Relaxed structures: MgLa2Ga2

The outermost plane of Ga on both faces of a (100) film of MgLa2Ga2 was replaced by Al, Si or Sn. The film has 10 atoms in its cell. They relaxed, at the in-plane lattice that an earlier step gave it.

A (100) film of MgLa2Ga2, about 8 Å thick (on the ordered crystal's own axes), relaxed in PBEsol (our DFT code):
10
Lattice="7.5135 0 0 0 4.583 0 0 0 19.3477" pbc="T T F"
La 4.828 0 6.677
Ga 2.735 2.291 6.861
Mg 0.076 2.291 7.896
Ga 4.842 2.291 8.734
La 2.546 0 8.947
La 6.303 0 10.4
Ga 1.085 2.291 10.614
Mg 3.833 2.291 11.451
Ga 6.492 2.291 12.487
La 1.071 0 12.67

A (100) film of MgLa2Ga2, about 8 Å thick (on the ordered crystal's own axes), relaxed in r2SCAN (our DFT code):
10
Lattice="7.5135 0 0 0 4.583 0 0 0 19.3477" pbc="T T F"
La 4.825 0 6.527
Ga 2.731 2.291 6.792
Mg 0.097 2.291 7.871
Ga 4.844 2.291 8.641
La 2.529 0 8.952
La 6.286 0 10.395
Ga 1.087 2.291 10.706
Mg 3.854 2.291 11.477
Ga 6.488 2.291 12.555
La 1.069 0 12.821

A (100) film of MgLa2Ga2, about 8 Å thick (on the ordered crystal's own axes), relaxed in LDA (CP2K):
10
Lattice="7.5135 0 0 0 4.583 0 0 0 19.3477" pbc="T T F"
La 4.908 0 6.635
Ga 2.773 2.291 6.924
Mg 0.077 2.291 7.866
Ga 4.81 2.291 8.688
La 2.459 0 9.011
La 6.216 0 10.336
Ga 1.053 2.291 10.659
Mg 3.834 2.291 11.481
Ga 6.529 2.291 12.424
La 1.152 0 12.712

A (100) film of MgLa2Ga2, about 8 Å thick (on the ordered crystal's own axes), with Al for the outermost Ga, relaxed in PBEsol (our DFT code):
10
Lattice="7.5135 0 0 0 4.583 0 0 0 18.9942" pbc="T T F"
La 5.041 0 6.444
Al 2.741 2.291 6.618
Mg 0.044 2.291 7.792
Ga 4.766 2.291 8.46
La 2.435 0 8.814
La 6.192 0 10.18
Ga 1.009 2.291 10.534
Mg 3.801 2.291 11.202
Al 6.498 2.291 12.376
La 1.284 0 12.55

A (100) film of MgLa2Ga2, about 8 Å thick (on the ordered crystal's own axes), with Al for the outermost Ga, relaxed in r2SCAN (our DFT code):
10
Lattice="7.5135 0 0 0 4.583 0 0 0 18.9942" pbc="T T F"
La 5.085 0 6.213
Al 2.787 2.291 6.523
Mg 0.049 2.291 7.785
Ga 4.722 2.291 8.321
La 2.385 0 8.854
La 6.141 0 10.14
Ga 0.965 2.291 10.674
Mg 3.805 2.291 11.209
Al 6.544 2.291 12.471
La 1.328 0 12.782

A (100) film of MgLa2Ga2, about 8 Å thick (on the ordered crystal's own axes), with Al for the outermost Ga, relaxed in LDA (CP2K):
10
Lattice="7.5135 0 0 0 4.583 0 0 0 18.9942" pbc="T T F"
La 5.072 0 6.434
Al 2.773 2.291 6.664
Mg 0.04 2.291 7.821
Ga 4.745 2.291 8.437
La 2.397 0 8.846
La 6.154 0 10.149
Ga 0.988 2.291 10.558
Mg 3.797 2.291 11.173
Al 6.529 2.291 12.33
La 1.316 0 12.56

A (100) film of MgLa2Ga2, about 8 Å thick (on the ordered crystal's own axes), with Si for the outermost Ga, relaxed in PBEsol (our DFT code):
10
Lattice="7.5135 0 0 0 4.583 0 0 0 18.9942" pbc="T T F"
La 4.693 0 6.25
Si 2.879 2.291 6.768
Mg 0.183 2.291 7.727
Ga 4.778 2.291 8.425
La 2.493 0 8.929
La 6.25 0 10.066
Ga 1.021 2.291 10.57
Mg 3.94 2.291 11.267
Si 6.636 2.291 12.226
La 0.937 0 12.745

A (100) film of MgLa2Ga2, about 8 Å thick (on the ordered crystal's own axes), with Si for the outermost Ga, relaxed in r2SCAN (our DFT code):
10
Lattice="7.5135 0 0 0 4.583 0 0 0 18.9942" pbc="T T F"
La 4.698 0 6.157
Si 2.873 2.291 6.702
Mg 0.187 2.291 7.69
Ga 4.777 2.291 8.367
La 2.492 0 8.93
La 6.248 0 10.065
Ga 1.02 2.291 10.627
Mg 3.944 2.291 11.304
Si 6.63 2.291 12.293
La 0.941 0 12.837

A (100) film of MgLa2Ga2, about 8 Å thick (on the ordered crystal's own axes), with Si for the outermost Ga, relaxed in LDA (CP2K):
10
Lattice="7.5135 0 0 0 4.583 0 0 0 18.9942" pbc="T T F"
La 4.708 0 6.272
Si 2.89 2.291 6.796
Mg 0.183 2.291 7.715
Ga 4.774 2.291 8.428
La 2.471 0 8.939
La 6.228 0 10.055
Ga 1.017 2.291 10.566
Mg 3.94 2.291 11.279
Si 6.647 2.291 12.198
La 0.951 0 12.722

A (100) film of MgLa2Ga2, about 8 Å thick (on the ordered crystal's own axes), with Sn for the outermost Ga, relaxed in PBEsol (our DFT code):
10
Lattice="7.5135 0 0 0 4.583 0 0 0 18.9942" pbc="T T F"
La 5.011 0 6.278
Sn 2.768 2.291 6.422
Mg 0.058 2.291 7.79
Ga 4.763 2.291 8.411
La 2.427 0 8.853
La 6.184 0 10.141
Ga 1.006 2.291 10.584
Mg 3.815 2.291 11.204
Sn 6.525 2.291 12.572
La 1.254 0 12.716

A (100) film of MgLa2Ga2, about 8 Å thick (on the ordered crystal's own axes), with Sn for the outermost Ga, relaxed in r2SCAN (our DFT code):
10
Lattice="7.5135 0 0 0 4.583 0 0 0 18.9942" pbc="T T F"
La 5.016 0 6.179
Sn 2.758 2.291 6.367
Mg 0.061 2.291 7.763
Ga 4.765 2.291 8.356
La 2.427 0 8.857
La 6.184 0 10.137
Ga 1.008 2.291 10.638
Mg 3.818 2.291 11.231
Sn 6.514 2.291 12.627
La 1.26 0 12.815

A (100) film of MgLa2Ga2, about 8 Å thick (on the ordered crystal's own axes), with Sn for the outermost Ga, relaxed in LDA (CP2K):
10
Lattice="7.5135 0 0 0 4.583 0 0 0 18.9942" pbc="T T F"
La 5.02 0 6.311
Sn 2.791 2.291 6.465
Mg 0.042 2.291 7.788
Ga 4.761 2.291 8.425
La 2.413 0 8.849
La 6.17 0 10.146
Ga 1.004 2.291 10.569
Mg 3.799 2.291 11.206
Sn 6.548 2.291 12.529
La 1.263 0 12.683
